Relaxed structures: SnSiO4

Biaxial strain was applied to SnSiO4 in the (100) plane. Positive strain is tensile. Indices refer to the conventional cell of the ordered crystal (Cmmm). On the tetragonal axes of the simpler crystal in which Si and Sn aren't told apart, (100) is of the type {110}. The atoms and the rest of the lattice relaxed, so that the only stress is the imposed one.

SnSiO4 (Cmmm), -1.5% biaxial strain in the (100) plane, relaxed in PBEsol (VASP):
{"group": "Cmmm", "cell": {"a": 6.321, "b": 6.34, "c": 2.913}, "sites": [["O", "4h", 0.2205, 0, 0.5], ["O", "4i", 0, 0.3226, 0], ["Si", "2c", 0, 0.5, 0.5], ["Sn", "2a", 0, 0, 0]]}

SnSiO4 (Cmmm), -3% biaxial strain in the (100) plane, relaxed in PBEsol (VASP):
{"group": "Cmmm", "cell": {"a": 6.243, "b": 6.368, "c": 2.868}, "sites": [["O", "4g", 0.1777, 0.5, 0], ["O", "4j", 0, 0.2216, 0.5], ["Si", "2c", 0, 0.5, 0.5], ["Sn", "2a", 0, 0, 0]]}

SnSiO4 (Cmmm), -4.5% biaxial strain in the (100) plane, relaxed in PBEsol (VASP):
{"group": "Cmmm", "cell": {"a": 6.147, "b": 6.417, "c": 2.824}, "sites": [["O", "4g", 0.178, 0.5, 0], ["O", "4j", 0, 0.2227, 0.5], ["Si", "2c", 0, 0.5, 0.5], ["Sn", "2a", 0, 0, 0]]}

SnSiO4 (Cmmm), -4.5% biaxial strain in the (100) plane, other dimensions held, relaxed in PBEsol (VASP):
{"group": "Cmmm", "cell": {"a": 6.147, "b": 6.275, "c": 2.824}, "sites": [["O", "4g", 0.1785, 0.5, 0], ["O", "4j", 0, 0.2228, 0.5], ["Si", "2c", 0, 0.5, 0.5], ["Sn", "2a", 0, 0, 0]]}
